Cu7S5SeTe (R3m)

Cu7S5SeTe was modelled from Zn7S5SeTe (R3m; itself made from ZnS by substitution) by replacing Zn by Cu.

We optimised the atoms and lattice with plane-wave r2SCAN in VASP, keeping the symmetry. For comparison we relaxed it with PBEsol (VASP) and the machine-learned potential PET-OMat-S.

Computing times, on virtual CPUs of a shared Intel Xeon server
Method | k-points | One run
r2SCAN (VASP) | 9×9×9 | 7.4 min on 16 CPUs
PBEsol (VASP) | 9×9×9 | 3.4 min on 12 CPUs
PET-OMat-S | n/a | under 1 s on 1 CPU
One run is the wall time to compute the 14-atom cell from scratch, at fixed geometry with those k-points, plus any analysis of its bands, orbitals and charges, which differs between methods.

The formation energy's elemental references include the S8 molecule. The density of states is a broadened average over interpolated bands, and can be 20% or more from the value at the Fermi level itself.

The crystal is trigonal, R3m (No. 160, hexagonal axes), with a = 3.672 Å, c = 66.821 Å. Its sites are S 3a (0, 0, 0.9677), 3a (0, 0, 0.5322), 3a (0, 0, 0.1532), 3a (0, 0, 0.4413), 3a (0, 0, 0.6796); Cu 3a (0, 0, 0.0015), 3a (0, 0, 0.2910), 3a (0, 0, 0.5648), 3a (0, 0, 0.1869), 3a (0, 0, 0.4751), 3a (0, 0, 0.0969), 3a (0, 0, 0.7127); Se 3a (0, 0, 0.0614); Te 3a (0, 0, 0.2522).

At 0 K, PET-OMat-S finds no imaginary vibration in a supercell of 56 atoms.

Property | r2SCAN | PBEsol | PET-OMat-S
Formation energy (eV/atom) | −0.220 | −0.155 | −0.153
Volume per atom (Å³) | 18.57 | 18.13 | 18.98
Bulk modulus (GPa) | n/a | n/a | 76
Density of states within 0.4 eV of E_F (states/eV per atom) | 0.76 | 0.74 | n/a

It has no band gap in r2SCAN, and the states at the Fermi level are mainly Cu d and S p.